Relaxed structures: Mn3Fe3Pt2Ni4

In Mn3Fe3Pt2Ni4, every Pt atom was replaced by Co or Pd. Each began in the structure of Mn3Fe3Pt2Ni4, and the atoms and the lattice relaxed within its symmetry.

Mn3Fe3Co2Ni4 (P2/m), held on the lattice of Mn3Fe3Pt2Ni4, spin-polarized, relaxed in PBEsol (Quantum ESPRESSO):
{"group": "P2/m", "cell": {"a": 7.463, "b": 2.652, "c": 7.864, "beta": 110.08}, "sites": [["Co", "2n", 0.2386, 0.5, 0.2469], ["Fe", "1a", 0, 0, 0], ["Fe", "2m", 0.0045, 0, 0.3366], ["Mn", "1g", 0.5, 0, 0.5], ["Mn", "2m", 0.4917, 0, 0.1636], ["Ni", "2n", 0.2422, 0.5, 0.9102], ["Ni", "2n", 0.2474, 0.5, 0.5861]]}
